Relaxed structures from a DFT study of Ti on Ge's site in GeTe (R3m)

They can include metastable forms and reference structures, such as a clean host or a free molecule. Learned potentials proposed many of the starting structures, and made any amorphous part.

A periodic cell (Ge24Te25Ti, charge +2), relaxed in r2SCAN+rVV10 with forces of up to 0.13 eV/Å left:
50
Lattice="0 0 -10.8076 10.4285 6.0209 -3.6025 0 -12.0418 -3.6025" pbc="T T T"
Ge 8.32 -4.856 -14.422
Ge 10.395 -1.176 -14.413
Te 0.043 -9.766 -13.157
Te 8.505 4.908 -13.075
Te 2.101 -6.056 -12.954
Te 6.305 1.231 -12.961
Te 6.277 -6.03 -12.916
Te 4.211 -2.421 -12.944
Te 8.364 -2.416 -12.912
Ge 2.05 -3.639 -10.862
Ge 6.134 -3.575 -10.916
Ge 4.18 0.018 -10.875
Ge 4.137 -7.249 -10.831
Ge 10.403 -3.62 -10.833
Ge 8.295 -0.012 -10.849
Ge 6.225 3.591 -10.837
Ge 10.387 3.614 -10.822
Te 2 -1.108 -9.559
Te 6.236 -1.18 -9.352
Te 2.095 -8.443 -9.301
Te 0.026 -4.816 -9.327
Te 4.171 -4.789 -9.35
Te 8.388 -4.827 -9.272
Te 4.198 2.419 -9.333
Te 8.348 2.428 -9.314
Ge 6.266 -6.015 -7.253
Ge 8.307 -2.435 -7.258
Ge 10.404 1.078 -7.309
Ge 8.319 4.801 -7.252
Ge 2.084 -6.02 -7.23
Ge 4.185 -2.454 -7.21
Ge 2.065 1.185 -7.204
Ge 6.226 1.177 -7.232
Te 4.223 -7.202 -5.759
Te 0.017 -7.191 -5.734
Te 2.096 -3.598 -5.71
Te 6.274 -3.596 -5.723
Te 0.003 -0.001 -5.694
Te 4.171 0.008 -5.695
Te 8.371 -0.017 -5.746
Te 6.26 3.609 -5.716
Ge 2.109 -8.438 -3.669
Ge 4.279 2.467 -3.745
Ge 4.139 -4.861 -3.649
Ge 2.063 -1.225 -3.631
Ge 6.259 -1.214 -3.623
Ge 8.354 2.406 -3.65
Te 0.013 -2.366 -2.07
Te 2.059 1.186 -2.12
Ti 0.034 0.018 -0.435

A periodic cell (Ge24Te25Ti, net moment 2 μB), relaxed in r2SCAN+rVV10 with forces of up to 0.20 eV/Å left:
50
Lattice="0 0 -10.8076 10.4285 6.0209 -3.6025 0 -12.0418 -3.6025" pbc="T T T"
Ge 8.323 -4.862 -14.458
Ge 10.395 -1.167 -14.444
Te 0.042 -9.653 -13.047
Te 2.113 -6.033 -12.962
Te 4.202 -2.405 -12.953
Te 8.38 4.834 -12.988
Te 6.273 -6.021 -12.933
Te 8.364 -2.407 -12.942
Te 6.272 1.209 -12.945
Ge 4.159 -7.256 -10.857
Ge 8.339 -7.225 -10.865
Ge 6.179 -3.595 -10.872
Ge 10.418 -3.607 -10.885
Ge 4.17 -0.021 -10.862
Ge 8.313 -0.01 -10.869
Ge 10.384 3.617 -10.854
Ge 2.077 -3.614 -10.841
Ge 6.231 3.593 -10.834
Te 2.097 -1.17 -9.445
Te 6.261 -1.18 -9.357
Te 2.106 -8.429 -9.328
Te 0.024 -4.802 -9.332
Te 4.191 -4.795 -9.334
Te 8.387 -4.799 -9.332
Te 4.191 2.415 -9.327
Te 8.353 2.419 -9.328
Ge 10.407 1.127 -7.267
Ge 6.229 1.202 -7.255
Ge 6.236 -6.056 -7.225
Ge 2.072 -6.021 -7.239
Ge 4.19 -2.459 -7.246
Ge 8.343 -2.425 -7.237
Ge 2.081 1.195 -7.246
Te 0.024 -7.205 -5.744
Te 4.184 -7.221 -5.742
Te 2.104 -3.6 -5.74
Te 6.283 -3.603 -5.729
Te 0.016 0.007 -5.732
Te 4.188 0.009 -5.725
Te 8.374 0.002 -5.733
Te 6.279 3.623 -5.735
Ti 10.399 5.996 -3.864
Ge 2.071 -8.426 -3.656
Ge 4.151 -4.844 -3.668
Ge 2.084 -1.218 -3.683
Ge 4.184 2.411 -3.694
Ge 6.254 -1.222 -3.633
Ge 8.306 2.4 -3.625
Te 2.062 1.188 -2.163
Te 0.037 -2.38 -2.135

A periodic cell (Ge24Te25Ti, charge -2, net moment 2 μB), relaxed in r2SCAN+rVV10 with forces of up to 0.14 eV/Å left:
50
Lattice="0 0 -10.8076 10.4285 6.0209 -3.6025 0 -12.0418 -3.6025" pbc="T T T"
Ge 8.489 -4.817 -14.569
Ge 6.257 -8.426 -14.447
Ge 6.257 -1.214 -14.401
Te 8.35 -2.397 -12.951
Te 6.248 1.251 -12.967
Te 4.159 -9.62 -12.902
Te 6.198 -6.052 -12.908
Te 2.007 -6.049 -12.874
Te 4.131 -2.383 -12.889
Te 8.397 4.802 -12.825
Te 0.033 -9.719 -12.741
Ge 0.042 -7.18 -10.977
Ge 6.168 -3.519 -10.954
Ge 4.236 -7.16 -10.945
Ge 8.337 -0.063 -10.91
Ge 2.125 -3.604 -10.836
Ge 4.159 -0.056 -10.799
Te 8.514 -4.879 -9.833
Te 2.129 -8.388 -9.399
Te 1.937 -1.112 -9.44
Te 8.32 2.344 -9.368
Te 6.249 -8.368 -9.288
Te 0.002 -4.823 -9.333
Te 4.191 -4.755 -9.331
Te 6.237 -1.198 -9.338
Te 10.395 -1.216 -9.343
Ge 8.526 4.745 -7.576
Ge 0.154 -9.556 -7.492
Ti 9.973 -5.756 -7.475
Ge 4.319 -9.514 -7.413
Ge 8.417 -3.404 -7.361
Ge 0.08 -2.404 -7.335
Ge 2.206 1.237 -7.323
Ge 2.026 -6.062 -7.212
Ge 6.887 -5.654 -7.194
Ge 4.139 -2.446 -7.202
Ge 6.277 1.298 -7.212
Ge 10.332 1.176 -7.132
Te 2.063 -3.603 -5.734
Te 0.068 -0.013 -5.748
Te 4.175 0.03 -5.663
Te 8.31 0.03 -5.654
Te 10.388 3.761 -5.703
Te 1.867 -10.849 -5.647
Te 4.102 -7.225 -5.613
Te 6.093 -3.613 -5.454
Ge 2.237 -8.338 -3.799
Ge 4.221 -4.835 -3.686
Ge 8.329 2.282 -3.737
Ge 2.082 -1.132 -3.643

A periodic cell (Ge24Te25Ti, charge -4), relaxed in r2SCAN+rVV10 with forces of up to 0.10 eV/Å left:
50
Lattice="0 0 -10.8076 10.4285 6.0209 -3.6025 0 -12.0418 -3.6025" pbc="T T T"
Ge 8.397 -4.826 -14.566
Ge 10.415 -1.086 -14.577
Te 6.224 -6.07 -12.872
Te 8.358 -2.393 -12.9
Te 10.384 1.193 -12.874
Te 2.007 -6.021 -12.841
Te 4.127 -2.394 -12.843
Te 6.209 1.224 -12.841
Te 8.456 4.868 -12.849
Te 0.109 -9.75 -12.685
Ge 4.181 -7.189 -10.981
Ge 6.138 -3.5 -10.957
Ge 8.319 0.012 -11.032
Ge 2.169 -3.582 -10.948
Ge 4.258 -0.002 -10.936
Ge 6.205 3.56 -10.862
Te 8.482 -4.959 -9.808
Te 2.142 -8.42 -9.332
Te 6.231 -8.42 -9.257
Te 4.198 -4.75 -9.288
Te 2.057 -1.161 -9.314
Te 6.173 -1.218 -9.276
Te 10.402 -1.204 -9.304
Te 8.323 2.32 -9.338
Te 4.186 2.416 -9.272
Ge 0.108 -9.598 -7.503
Ti 9.943 -5.621 -7.47
Ge 8.473 4.646 -7.529
Ge 8.548 -3.416 -7.446
Ge 0.171 -2.407 -7.386
Ge 4.113 -2.345 -7.428
Ge 2.146 1.145 -7.317
Ge 10.423 1.237 -7.29
Ge 6.284 1.296 -7.302
Ge 1.989 -6.041 -7.232
Ge 6.846 -5.607 -7.191
Te 0.067 -0.059 -5.694
Te 4.117 -7.216 -5.603
Te 2.041 -3.61 -5.611
Te 4.183 -0.004 -5.559
Te 8.335 0.06 -5.577
Te 1.82 -10.872 -5.53
Te 10.356 3.687 -5.538
Te 6.133 -3.582 -5.414
Ge 2.219 -8.315 -3.878
Ge 8.315 2.311 -3.859
Ge 4.298 2.482 -3.882
Ge 4.245 -4.806 -3.758
Ge 2.057 -1.185 -3.679
Ge 6.315 -1.107 -3.736

A periodic cell (Ge24Te25Ti, charge -4, net moment 2 μB), relaxed in r2SCAN+rVV10 with forces of up to 0.13 eV/Å left:
50
Lattice="0 0 -10.8076 10.4285 6.0209 -3.6025 0 -12.0418 -3.6025" pbc="T T T"
Te 8.342 -7.22 -16.568
Te 10.407 -3.656 -16.502
Ge 8.424 -4.782 -14.583
Te 6.22 -6.054 -12.863
Te 2.044 -6.049 -12.864
Te 8.303 -2.45 -12.857
Te 4.145 -2.428 -12.866
Te 6.219 1.174 -12.857
Te 10.392 1.194 -12.869
Ge 4.208 -7.217 -10.954
Ge 6.24 -3.55 -10.972
Ge 4.235 0.007 -10.985
Ge 8.376 0.042 -10.969
Ge 0.038 -7.137 -10.945
Ge 2.139 -3.566 -10.931
Ge 6.218 3.587 -10.849
Te 4.131 -4.83 -9.251
Te 2.043 -1.208 -9.297
Te 6.211 -1.222 -9.265
Te 10.396 -1.218 -9.262
Te 4.14 2.391 -9.278
Te 8.291 2.388 -9.255
Te 10.405 6.007 -9.258
Te 2.047 -8.461 -9.243
Te 8.312 -4.861 -9.237
Ge 0.092 -2.356 -7.378
Ge 6.306 1.228 -7.354
Ge 8.438 4.859 -7.388
Ge 0.018 -9.636 -7.324
Ge 2.136 -5.994 -7.336
Ge 6.275 -6.031 -7.335
Ge 4.26 -2.436 -7.34
Ge 8.436 -2.401 -7.348
Ge 2.113 1.215 -7.296
Te 4.134 -7.242 -5.652
Te 2.032 -3.623 -5.658
Te 6.232 -3.645 -5.659
Te 1.962 -10.907 -5.595
Te 4.114 -0.023 -5.629
Te 8.31 -0.023 -5.649
Te 6.209 3.585 -5.636
Te 10.36 3.599 -5.626
Ge 2.123 -8.389 -3.764
Ge 0.043 -4.861 -3.75
Ge 4.249 -4.816 -3.774
Ge 8.351 2.408 -3.757
Ge 4.288 2.466 -3.841
Ti 10.415 6.01 -3.79
Ge 2.107 -1.185 -3.736
Ge 6.302 -1.191 -3.723

A periodic cell (Ge24Te25Ti, charge -3, net moment 1 μB), relaxed in r2SCAN+rVV10 with forces of up to 0.10 eV/Å left:
50
Lattice="0 0 -10.8076 10.4285 6.0209 -3.6025 0 -12.0418 -3.6025" pbc="T T T"
Ge 8.434 -4.822 -14.549
Te 4.161 -9.622 -12.896
Te 6.193 -6.062 -12.906
Te 2.004 -6.02 -12.869
Te 4.118 -2.389 -12.873
Te 8.339 -2.403 -12.949
Te 6.199 1.248 -12.899
Te 10.401 1.19 -12.923
Te 8.407 4.835 -12.861
Te 0.084 -9.755 -12.709
Ge 4.199 -7.17 -10.955
Ge 0.03 -7.145 -10.968
Ge 6.157 -3.526 -10.954
Ge 2.13 -3.592 -10.856
Ge 4.246 -0.009 -10.905
Ge 8.326 -0.032 -10.934
Ge 6.218 3.567 -10.854
Te 8.464 -4.932 -9.831
Te 2.115 -8.416 -9.379
Te 1.992 -1.154 -9.363
Te 6.224 -8.38 -9.269
Te 4.183 -4.755 -9.31
Te 6.213 -1.209 -9.331
Te 10.391 -1.227 -9.343
Te 8.286 2.317 -9.342
Ge 8.511 4.717 -7.596
Ge 0.118 -9.559 -7.488
Ti 9.898 -5.635 -7.492
Ge 4.346 -9.5 -7.446
Ge 8.561 -3.361 -7.418
Ge 0.148 -2.364 -7.409
Ge 4.12 -2.404 -7.252
Ge 2.189 1.192 -7.316
Ge 6.289 1.311 -7.258
Ge 2.018 -6.045 -7.227
Ge 6.887 -5.646 -7.236
Ge 10.327 1.223 -7.123
Te 2.053 -3.601 -5.719
Te 0.061 -0.051 -5.735
Te 1.79 -10.863 -5.569
Te 4.098 -7.214 -5.622
Te 4.167 0.013 -5.59
Te 8.312 0.072 -5.625
Te 10.345 3.71 -5.619
Te 6.134 -3.581 -5.458
Ge 2.225 -8.314 -3.811
Ge 4.254 -4.809 -3.767
Ge 8.345 2.325 -3.801
Ge 6.223 -1.2 -3.635
Ge 2.069 -1.128 -3.638

A periodic cell (Ge24Te25Ti, charge -3, net moment 3 μB), relaxed in r2SCAN+rVV10 with forces of up to 0.12 eV/Å left:
50
Lattice="0 0 -10.8076 10.4285 6.0209 -3.6025 0 -12.0418 -3.6025" pbc="T T T"
Ge 8.454 -4.824 -14.55
Te 4.153 -9.632 -12.891
Te 6.203 -6.065 -12.9
Te 2.018 -6.029 -12.878
Te 4.132 -2.387 -12.888
Te 8.364 -2.386 -12.934
Te 6.204 1.219 -12.885
Te 10.414 1.205 -12.914
Te 8.392 4.813 -12.821
Te 0.041 -9.72 -12.738
Ge 4.222 -7.173 -10.95
Ge 0.046 -7.134 -10.964
Ge 6.149 -3.51 -10.959
Ge 2.147 -3.586 -10.873
Ge 4.231 -0.003 -10.915
Ge 8.329 -0.033 -10.937
Ge 6.223 3.581 -10.838
Te 8.48 -4.859 -9.831
Te 2.142 -8.405 -9.379
Te 1.981 -1.143 -9.368
Te 6.236 -8.393 -9.267
Te 4.184 -4.754 -9.313
Te 6.207 -1.207 -9.312
Te 10.393 -1.215 -9.321
Te 8.311 2.347 -9.333
Ge 0.163 -9.571 -7.48
Ti 9.949 -5.742 -7.517
Ge 8.48 4.706 -7.528
Ge 8.448 -3.36 -7.367
Ge 0.14 -2.367 -7.393
Ge 4.139 -2.411 -7.256
Ge 2.17 1.177 -7.319
Ge 6.312 1.303 -7.276
Ge 2.014 -6.047 -7.215
Ge 6.893 -5.647 -7.208
Ge 10.36 1.162 -7.205
Te 2.047 -3.604 -5.682
Te 0.052 -0.042 -5.713
Te 1.863 -10.851 -5.573
Te 4.105 -7.235 -5.619
Te 4.165 0.024 -5.622
Te 8.322 0.05 -5.628
Te 10.353 3.695 -5.629
Te 6.112 -3.605 -5.459
Ge 4.337 2.502 -3.852
Ge 2.241 -8.345 -3.84
Ge 8.348 2.301 -3.811
Ge 4.221 -4.829 -3.721
Ge 2.083 -1.138 -3.655
Ge 6.293 -1.174 -3.64

A periodic cell (Ge24Te25Ti, charge -1, net moment 3 μB), relaxed in r2SCAN+rVV10 with forces of up to 0.13 eV/Å left:
50
Lattice="0 0 -10.8076 10.4285 6.0209 -3.6025 0 -12.0418 -3.6025" pbc="T T T"
Ge 8.334 -4.863 -14.485
Ge 10.416 -1.168 -14.467
Te 0.044 -9.64 -13.023
Te 2.112 -6.005 -12.97
Te 6.268 -6.021 -12.951
Te 4.208 -2.404 -12.957
Te 8.365 -2.419 -12.967
Te 6.271 1.204 -12.954
Te 8.39 4.84 -13.006
Ge 4.165 -7.252 -10.878
Ge 4.184 -0.03 -10.873
Ge 8.334 0.004 -10.885
Ge 6.241 3.6 -10.856
Ge 10.391 3.624 -10.878
Ge 2.109 -3.586 -10.839
Ge 6.266 -3.629 -10.833
Te 0.026 -4.792 -9.356
Te 2.106 -1.173 -9.417
Te 6.28 -1.192 -9.368
Te 2.106 -8.431 -9.335
Te 8.454 -4.858 -9.332
Te 4.206 -4.806 -9.345
Te 4.195 2.418 -9.346
Te 8.349 2.412 -9.346
Ge 0.008 -9.606 -7.312
Ge 2.081 -6.019 -7.251
Ge 4.198 -2.445 -7.265
Ge 2.092 1.2 -7.262
Ge 6.239 1.208 -7.275
Ge 8.322 4.805 -7.31
Ge 6.271 -6.054 -7.248
Ge 8.387 -2.413 -7.236
Ge 10.416 1.218 -7.227
Te 2.094 -3.597 -5.763
Te 6.292 -3.609 -5.751
Te 0.025 -7.201 -5.749
Te 4.181 -7.219 -5.745
Te 0.015 0.007 -5.743
Te 4.187 0.01 -5.735
Te 8.373 0.023 -5.74
Te 6.259 3.612 -5.743
Ge 2.077 -8.399 -3.671
Ge 4.175 -4.83 -3.683
Ge 2.111 -1.208 -3.711
Ge 4.173 2.408 -3.682
Ge 8.32 2.427 -3.654
Ge 6.259 -1.217 -3.642
Te 0.021 -2.303 -2.141
Te 2.009 1.16 -2.147
Ti 0.005 -0.003 -0.193

A periodic cell (Ge24Te25Ti, charge +1, net moment 1 μB), relaxed in r2SCAN+rVV10 with forces of up to 0.15 eV/Å left:
50
Lattice="0 0 -10.8076 10.4285 6.0209 -3.6025 0 -12.0418 -3.6025" pbc="T T T"
Ge 8.317 -4.857 -14.436
Ge 10.389 -1.171 -14.423
Te 0.047 -9.704 -13.101
Te 2.106 -6.044 -12.956
Te 6.294 1.224 -12.958
Te 8.439 4.87 -13.022
Te 6.274 -6.026 -12.926
Te 4.206 -2.408 -12.946
Te 8.36 -2.409 -12.921
Ge 2.067 -3.629 -10.856
Ge 6.148 -3.578 -10.898
Ge 10.414 -3.623 -10.851
Ge 4.176 -0.005 -10.878
Ge 8.31 -0.008 -10.857
Ge 4.145 -7.263 -10.843
Ge 6.234 3.595 -10.836
Ge 10.382 3.613 -10.834
Te 2.053 -1.139 -9.499
Te 6.25 -1.182 -9.353
Te 2.099 -8.436 -9.313
Te 0.027 -4.806 -9.332
Te 4.177 -4.796 -9.345
Te 8.385 -4.81 -9.303
Te 4.197 2.417 -9.335
Te 8.35 2.424 -9.321
Ge 8.321 -2.427 -7.251
Ge 10.405 1.089 -7.291
Ge 8.332 4.812 -7.251
Ge 2.078 -6.02 -7.238
Ge 6.249 -6.037 -7.249
Ge 4.184 -2.464 -7.223
Ge 2.075 1.192 -7.226
Ge 6.22 1.19 -7.241
Te 4.208 -7.21 -5.754
Te 0.022 -7.199 -5.735
Te 2.097 -3.603 -5.72
Te 6.279 -3.602 -5.728
Te 0.007 0.005 -5.709
Te 4.179 0.008 -5.71
Te 8.368 -0.012 -5.739
Te 6.263 3.611 -5.718
Ge 2.091 -8.43 -3.674
Ge 4.149 -4.849 -3.657
Ge 2.067 -1.211 -3.653
Ge 4.243 2.445 -3.724
Ge 6.258 -1.219 -3.632
Ge 8.33 2.404 -3.648
Te 0.026 -2.378 -2.103
Te 2.072 1.193 -2.141
Ti 0.004 -0.003 -0.348

A periodic cell (Ge49Te50Ti, charge +2), relaxed in r2SCAN+rVV10:
100
Lattice="10.4285 -6.0209 -7.205 0 12.0418 -7.205 10.4285 6.0209 7.205" pbc="T T T"
Ge 10.45 3.596 -10.903
Ge 8.362 7.181 -10.885
Ge 12.543 7.185 -10.88
Te 10.449 -1.134 -9.424
Te 8.373 2.475 -9.419
Te 12.525 2.479 -9.423
Te 6.283 6.08 -9.407
Te 10.45 6.091 -9.39
Te 14.613 6.088 -9.407
Te 4.211 9.693 -9.399
Te 8.351 9.682 -9.384
Te 12.544 9.688 -9.383
Te 16.68 9.691 -9.406
Ge 10.452 1.146 -7.298
Ge 8.4 4.768 -7.282
Ge 12.511 4.77 -7.282
Ge 10.455 8.348 -7.277
Ge 6.289 8.382 -7.283
Ge 14.618 8.383 -7.282
Ge 8.366 12 -7.237
Ge 12.546 12.007 -7.236
Te 10.445 -3.665 -6.037
Te 1.945 10.995 -5.98
Te 18.938 10.994 -5.976
Te 8.364 0.033 -5.815
Te 12.528 0.031 -5.821
Te 6.258 3.656 -5.79
Te 10.448 3.651 -5.81
Te 14.641 3.656 -5.791
Te 4.168 7.297 -5.811
Te 8.363 7.269 -5.807
Te 12.532 7.268 -5.806
Te 16.726 7.292 -5.817
Te 6.255 10.905 -5.794
Te 10.449 10.894 -5.76
Te 14.639 10.904 -5.79
Ge 16.558 2.438 -3.753
Ge 6.298 -1.258 -3.676
Ge 14.608 -1.257 -3.681
Ge 4.348 2.435 -3.741
Ge 2.114 5.989 -3.693
Ge 6.299 6.004 -3.662
Ge 10.451 5.967 -3.671
Ge 14.614 6.009 -3.665
Ge 18.796 5.99 -3.695
Ge 4.204 9.605 -3.685
Ge 8.364 9.567 -3.667
Ge 12.545 9.562 -3.667
Ge 16.708 9.597 -3.685
Ge 10.453 13.072 -3.746
Ge 6.277 13.196 -3.682
Ge 14.63 13.201 -3.68
Ge 10.455 -1.21 -3.61
Ge 8.384 2.377 -3.638
Ge 12.524 2.372 -3.642
Te 10.448 1.241 -2.179
Te 6.293 1.266 -2.191
Te 14.608 1.27 -2.195
Te 4.201 4.879 -2.22
Te 8.363 4.87 -2.195
Te 12.534 4.866 -2.198
Te 16.693 4.879 -2.221
Te 6.259 8.491 -2.19
Te 10.452 8.475 -2.192
Te 14.639 8.493 -2.189
Te 8.37 12.088 -2.219
Te 12.525 12.085 -2.219
Te 2.054 1.218 -2.139
Te 18.828 1.224 -2.147
Te 10.444 15.801 -2.105
Ge 4.206 -0.034 -0.071
Ge 16.696 -0.034 -0.074
Ge 2.146 3.598 -0.096
Ge 6.27 3.568 -0.067
Ge 14.64 3.573 -0.067
Ge 18.762 3.603 -0.097
Ge 4.202 7.174 -0.055
Ge 8.375 7.179 -0.051
Ge 12.536 7.176 -0.053
Ge 16.706 7.178 -0.057
Ge 6.303 10.799 -0.051
Ge 10.456 10.8 -0.077
Ge 8.386 14.422 -0.078
Ge 12.522 14.422 -0.08
Ge 10.453 3.591 -0.037
Ge 14.606 10.8 -0.049
Te 4.191 2.47 1.415
Te 8.351 2.49 1.417
Te 12.546 2.491 1.415
Te 16.708 2.473 1.406
Te 6.284 6.076 1.418
Te 10.449 6.075 1.42
Te 14.615 6.078 1.422
Te 8.387 9.682 1.414
Te 12.51 9.679 1.418
Te 10.45 13.314 1.403
Ge 8.338 4.756 3.555
Ge 12.566 4.756 3.562
Ge 10.453 8.389 3.561
Ti 10.436 6.12 6.692

A periodic cell (Ge49Te50Ti, net moment 2 μB), relaxed in r2SCAN+rVV10:
100
Lattice="10.4285 -6.0209 -7.205 0 12.0418 -7.205 10.4285 6.0209 7.205" pbc="T T T"
Ge 10.434 3.587 -10.882
Ge 8.341 7.145 -10.877
Ge 12.527 7.144 -10.874
Te 10.428 -1.149 -9.396
Te 8.34 2.473 -9.393
Te 12.514 2.474 -9.393
Te 6.256 6.068 -9.381
Te 10.428 6.076 -9.378
Te 14.603 6.07 -9.382
Te 4.171 9.692 -9.383
Te 8.34 9.674 -9.377
Te 12.521 9.674 -9.377
Te 16.685 9.69 -9.381
Ge 10.434 1.143 -7.27
Ge 8.356 4.756 -7.261
Ge 12.511 4.756 -7.259
Ge 6.276 8.377 -7.253
Ge 14.592 8.377 -7.251
Ge 10.434 8.357 -7.244
Ge 4.178 11.963 -7.23
Ge 8.344 11.983 -7.234
Ge 12.526 11.983 -7.234
Ge 16.694 11.967 -7.235
Te 10.427 -3.583 -5.878
Te 8.347 0.049 -5.788
Te 12.512 0.048 -5.79
Te 6.245 3.657 -5.776
Te 10.428 3.657 -5.789
Te 14.615 3.657 -5.771
Te 4.176 7.281 -5.783
Te 8.346 7.263 -5.774
Te 12.513 7.264 -5.774
Te 16.685 7.281 -5.787
Te 2.037 10.923 -5.831
Te 6.255 10.885 -5.762
Te 14.605 10.889 -5.765
Te 18.819 10.923 -5.831
Te 10.43 10.888 -5.744
Ge 4.215 2.359 -3.65
Ge 16.648 2.361 -3.652
Ge 2.087 5.976 -3.655
Ge 18.78 5.978 -3.656
Ge 4.181 9.59 -3.665
Ge 16.686 9.592 -3.665
Ge 10.435 13.131 -3.666
Ge 6.264 13.197 -3.653
Ge 14.607 13.199 -3.655
Ge 6.272 -1.273 -3.646
Ge 14.597 -1.273 -3.649
Ge 10.436 -1.224 -3.617
Ge 8.342 2.362 -3.633
Ge 12.523 2.362 -3.636
Ge 6.256 5.977 -3.633
Ge 10.436 5.967 -3.646
Ge 14.614 5.981 -3.636
Ge 8.348 9.576 -3.633
Ge 12.522 9.577 -3.632
Te 1.999 1.231 -2.178
Te 18.855 1.233 -2.18
Te 6.267 1.259 -2.161
Te 10.428 1.261 -2.165
Te 14.589 1.259 -2.165
Te 4.17 4.868 -2.177
Te 8.343 4.865 -2.176
Te 12.518 4.864 -2.177
Te 16.686 4.867 -2.178
Te 6.243 8.479 -2.155
Te 10.427 8.475 -2.16
Te 14.616 8.482 -2.157
Te 8.343 12.088 -2.177
Te 12.517 12.09 -2.178
Te 10.428 15.773 -2.146
Ge 14.623 3.55 -0.051
Ge 10.434 10.789 -0.052
Ge 2.094 3.589 -0.039
Ge 6.246 3.551 -0.048
Ge 10.435 3.562 -0.037
Ge 18.775 3.588 -0.042
Ge 4.184 7.18 -0.047
Ge 8.34 7.173 -0.047
Ge 12.526 7.174 -0.045
Ge 16.687 7.181 -0.047
Ge 6.264 10.778 -0.047
Ge 14.605 10.778 -0.045
Ge 8.347 14.423 -0.023
Ge 12.525 14.423 -0.019
Te 4.167 2.46 1.436
Te 8.333 2.464 1.426
Te 12.527 2.463 1.426
Te 16.69 2.463 1.432
Te 6.259 6.076 1.438
Te 10.426 6.08 1.426
Te 14.6 6.074 1.438
Te 8.351 9.678 1.433
Te 12.507 9.679 1.434
Te 10.428 13.305 1.438
Ge 8.344 4.766 3.54
Ge 12.524 4.766 3.538
Ge 10.432 8.391 3.478
Ti 10.427 6.049 6.935

A periodic cell (Ge49Te50Ti, charge -1, net moment 3 μB), relaxed in r2SCAN+rVV10:
100
Lattice="10.4285 -6.0209 -7.205 0 12.0418 -7.205 10.4285 6.0209 7.205" pbc="T T T"
Ge 10.436 3.594 -10.878
Ge 8.346 7.149 -10.865
Ge 12.53 7.146 -10.864
Te 10.434 -1.153 -9.393
Te 8.344 2.473 -9.383
Te 12.521 2.469 -9.389
Te 6.251 6.068 -9.373
Te 10.434 6.08 -9.371
Te 14.617 6.066 -9.373
Te 4.169 9.695 -9.385
Te 8.345 9.671 -9.371
Te 12.527 9.67 -9.371
Te 16.702 9.689 -9.387
Ge 10.438 1.147 -7.264
Ge 8.351 4.764 -7.258
Ge 12.525 4.76 -7.256
Ge 2.101 8.431 -7.209
Ge 6.272 8.384 -7.24
Ge 10.438 8.391 -7.232
Ge 14.605 8.383 -7.242
Ge 4.16 11.964 -7.225
Ge 8.355 11.986 -7.229
Ge 12.524 11.987 -7.228
Ge 16.715 11.965 -7.229
Te 10.433 -3.581 -5.846
Te 8.348 0.051 -5.786
Te 12.525 0.054 -5.788
Te 6.245 3.654 -5.768
Te 10.434 3.661 -5.783
Te 14.626 3.654 -5.765
Te 4.177 7.274 -5.775
Te 8.349 7.275 -5.768
Te 12.522 7.274 -5.77
Te 16.692 7.274 -5.777
Te 2.043 10.911 -5.806
Te 6.26 10.889 -5.761
Te 14.608 10.889 -5.759
Te 18.821 10.911 -5.802
Te 10.438 10.896 -5.732
Ge 2.09 5.973 -3.651
Ge 4.182 9.595 -3.668
Ge 16.691 9.598 -3.663
Ge 6.272 -1.266 -3.635
Ge 14.608 -1.267 -3.637
Ge 10.441 -1.235 -3.618
Ge 4.166 2.346 -3.625
Ge 16.706 2.346 -3.628
Ge 8.336 2.359 -3.629
Ge 12.539 2.361 -3.628
Ge 6.248 5.975 -3.635
Ge 10.438 5.977 -3.64
Ge 14.632 5.979 -3.636
Ge 18.787 5.978 -3.648
Ge 8.354 9.603 -3.628
Ge 12.525 9.603 -3.624
Ge 6.27 13.198 -3.646
Ge 10.438 13.235 -3.594
Ge 14.604 13.203 -3.648
Te 1.967 1.187 -2.164
Te 18.906 1.189 -2.162
Te 6.257 1.254 -2.155
Te 10.434 1.263 -2.17
Te 14.609 1.254 -2.158
Te 4.17 4.867 -2.163
Te 8.344 4.87 -2.172
Te 12.527 4.87 -2.173
Te 16.698 4.865 -2.163
Te 6.249 8.484 -2.16
Te 10.433 8.486 -2.155
Te 14.621 8.483 -2.154
Te 8.349 12.102 -2.153
Te 12.522 12.105 -2.152
Te 10.436 15.824 -2.156
Ge 4.195 7.185 -0.052
Ge 16.685 7.184 -0.05
Ge 6.273 10.777 -0.052
Ge 14.605 10.776 -0.053
Ge 2.081 3.583 -0.029
Ge 6.247 3.555 -0.04
Ge 10.439 3.554 -0.043
Ge 14.628 3.559 -0.046
Ge 18.794 3.581 -0.033
Ge 8.34 7.177 -0.048
Ge 12.535 7.177 -0.046
Ge 10.438 10.799 -0.045
Ge 8.348 14.452 -0.006
Te 4.17 2.456 1.443
Te 8.341 2.462 1.429
Te 12.53 2.461 1.427
Te 16.696 2.456 1.437
Te 6.266 6.073 1.444
Te 10.434 6.081 1.421
Te 14.603 6.074 1.448
Te 8.361 9.678 1.442
Te 12.51 9.678 1.44
Te 10.432 13.307 1.448
Ge 8.34 4.77 3.507
Ge 12.537 4.767 3.508
Ge 10.44 8.39 3.468
Ti 10.43 6.037 7.011
